Relaxed structures: In3GaAlN5

In In3GaAlN5, every Al atom was replaced by B, Sc or Y. Each began in the structure of In3GaAlN5, and the atoms and the lattice relaxed within its symmetry.

In3GaScN5 (R3m), held on the lattice of In3GaAlN5, relaxed in PBE (VASP):
{"group": "R3m", "cell": {"a": 3.405, "c": 42.133}, "sites": [["Ga", "3a", 0, 0, 0.198], ["In", "3a", 0, 0, 0.4019], ["In", "3a", 0, 0, 0.5964], ["In", "3a", 0, 0, 0.9992], ["N", "3a", 0, 0, 0.1521], ["N", "3a", 0, 0, 0.3513], ["N", "3a", 0, 0, 0.5451], ["N", "3a", 0, 0, 0.7543], ["N", "3a", 0, 0, 0.9485], ["Sc", "3a", 0, 0, 0.8032]]}
